Relaxed structures: BiInS3

In BiInS3, one Bi atom in 8 was replaced by As or Cd. All runs used one cell of 40 atoms, in which the atoms and the lattice relaxed.

BiInS3 (Pnma), relaxed in r2SCAN:
{"group": "Pnma", "cell": {"a": 9.432, "b": 3.927, "c": 13.247}, "sites": [["Bi", "4c", 0.0203, 0.75, 0.1514], ["In", "4c", 0.1541, 0.75, 0.543], ["S", "4c", 0.0031, 0.25, 0.6147], ["S", "4c", 0.1618, 0.75, 0.9777], ["S", "4c", 0.1945, 0.25, 0.2062]]}

As substituting for Bi in BiInS3 (Pnma), 1 in 8, relaxed in r2SCAN:
40
Lattice="0 -7.8227 0 9.4439 0 0.0602 0.0818 3.9113 13.299" pbc="T T T"
S 1.573 -6.845 0.337
S 1.551 -2.934 0.321
In 6.192 -6.845 0.636
In 6.166 -2.934 0.648
S 4.753 -4.908 1.59
S 4.753 -0.959 1.59
Bi 9.263 -4.886 2.068
Bi 9.263 -0.981 2.068
S 7.618 -6.845 2.812
S 7.609 -2.934 2.806
S 2.885 -2.934 3.871
S 2.881 0.978 3.971
Bi 4.528 -4.867 4.625
Bi 4.528 -1 4.625
S 0.041 -4.887 5.153
S 0.041 -0.98 5.153
In 1.487 -2.934 6.096
In 1.467 0.978 6.126
S 6.287 -2.934 6.385
S 6.247 0.978 6.425
S 3.204 -4.822 6.948
S 3.204 -1.045 6.948
In 8.045 -4.876 7.308
In 8.045 -0.991 7.308
S 9.419 -2.934 8.294
S 9.459 0.978 8.264
Bi 4.782 -2.934 8.522
As 5.23 0.978 8.497
S 6.454 -5.064 9.326
S 6.454 -0.803 9.326
S 1.955 -0.987 10.586
S 1.955 2.943 10.586
Bi 0.32 0.978 11.326
Bi 0.323 -2.934 11.352
S 4.844 -2.934 11.811
S 4.831 0.978 11.843
In 3.413 -0.975 12.736
In 3.413 2.931 12.736
S 8.015 -0.976 13.081
S 8.015 2.931 13.081

As substituting for Bi in BiInS3 (Pnma), 1 in 8, relaxed in PBEsol:
40
Lattice="0 -7.7691 0 9.3394 0 0.0769 0.1065 3.8846 12.9722" pbc="T T T"
S 1.52 -2.913 0.35
S 1.546 -6.798 0.368
In 6.152 -6.798 0.623
In 6.126 -2.913 0.605
S 4.713 -4.867 1.555
S 4.713 -0.959 1.555
Bi 9.2 -4.85 2.076
Bi 9.2 -0.977 2.076
S 7.528 -6.798 2.809
S 7.514 -2.913 2.789
S 2.89 -2.913 3.757
S 2.892 0.971 3.829
Bi 4.555 -4.838 4.514
Bi 4.555 -0.989 4.514
S 0.084 -4.854 5.003
S 0.084 -0.972 5.003
In 1.534 -2.913 5.963
In 1.52 0.971 5.99
S 6.21 -2.913 6.229
S 6.164 0.971 6.255
S 3.211 -4.821 6.841
S 3.211 -1.006 6.841
In 7.929 -4.837 7.132
In 7.929 -0.989 7.132
S 9.314 -2.913 8.129
S 9.335 0.971 8.097
As 5.108 0.971 8.337
Bi 4.725 -2.913 8.436
S 6.383 -5.031 9.167
S 6.383 -0.796 9.167
S 1.944 -0.982 10.265
S 1.944 2.924 10.265
Bi 0.297 -2.913 11.044
Bi 0.289 0.971 11.01
S 4.793 -2.913 11.489
S 4.775 0.971 11.488
In 3.36 -0.962 12.413
In 3.36 2.905 12.413
S 7.964 -0.969 12.729
S 7.964 2.911 12.729

Cd substituting for Bi in BiInS3 (Pnma), 1 in 8, relaxed in r2SCAN:
40
Lattice="0 -7.8451 0 9.4619 0 -0.093 -0.1315 3.9225 13.0419" pbc="T T T"
S 1.475 -6.864 0.264
S 1.495 -2.942 0.271
In 6.165 -2.942 0.391
In 6.156 -6.864 0.477
S 4.731 -4.876 1.393
S 4.731 -1.007 1.393
Bi 9.231 -4.898 1.912
Bi 9.231 -0.985 1.912
S 7.588 -6.864 2.634
S 7.576 -2.942 2.601
S 2.877 -2.942 3.847
S 2.866 0.981 3.786
Bi 4.511 -4.927 4.598
Bi 4.511 -0.957 4.598
S 0.04 -4.898 5.027
S 0.04 -0.986 5.027
In 1.502 -2.942 6.014
In 1.477 0.981 5.987
S 6.218 -2.942 6.128
S 6.207 0.981 6.151
S 3.191 -4.968 6.887
S 3.191 -0.916 6.887
In 7.918 -4.912 6.97
In 7.918 -0.972 6.97
S 9.378 -2.942 7.896
S 9.353 0.981 7.914
Bi 4.967 -2.942 8.564
Cd 5.111 0.981 8.598
S 6.62 -4.839 9.198
S 6.62 -1.044 9.198
S 1.611 -0.991 10.289
S 1.611 2.952 10.289
Bi -0.054 -2.942 11.005
Bi -0.017 0.981 11.001
S 4.467 0.981 11.333
S 4.501 -2.942 11.456
In 3.05 -0.978 12.414
In 3.05 2.94 12.414
S 7.746 -0.983 12.644
S 7.746 2.944 12.644

Cd substituting for Bi in BiInS3 (Pnma), 1 in 8, relaxed in PBEsol:
40
Lattice="0 -7.7837 0 9.3329 0 -0.1912 -0.2672 3.8918 12.8144" pbc="T T T"
S 1.408 -6.811 0.263
S 1.426 -2.919 0.284
In 6.077 -2.919 0.323
In 6.071 -6.811 0.43
S 4.646 -4.838 1.35
S 4.646 -1 1.35
Bi 9.156 -4.86 1.807
Bi 9.156 -0.978 1.807
S 7.478 -2.919 2.511
S 7.499 -6.811 2.562
S 2.758 0.973 3.631
S 2.766 -2.919 3.69
Bi 4.433 -4.884 4.406
Bi 4.433 -0.953 4.406
S 0.013 -4.85 4.934
S 0.013 -0.988 4.934
In 1.493 -2.919 5.912
S 6.086 -2.919 5.918
In 1.449 0.973 5.859
S 6.057 0.973 5.967
S 3.147 -4.928 6.759
In 7.751 -4.877 6.765
In 7.751 -0.961 6.765
S 3.147 -0.909 6.759
S -0.131 -2.919 7.863
S -0.142 0.973 7.873
Bi 4.833 -2.919 8.355
Cd 4.968 0.973 8.399
S 6.505 -4.815 9.019
S 6.505 -1.023 9.019
S 1.372 -0.982 10.061
S 1.372 2.928 10.061
Bi 9.009 -2.919 10.591
Bi 9.06 0.973 10.613
S 4.228 0.973 11.061
S 4.272 -2.919 11.193
In 2.816 -0.971 12.154
In 2.816 2.917 12.154
S 7.486 -0.98 12.329
S 7.486 2.926 12.329
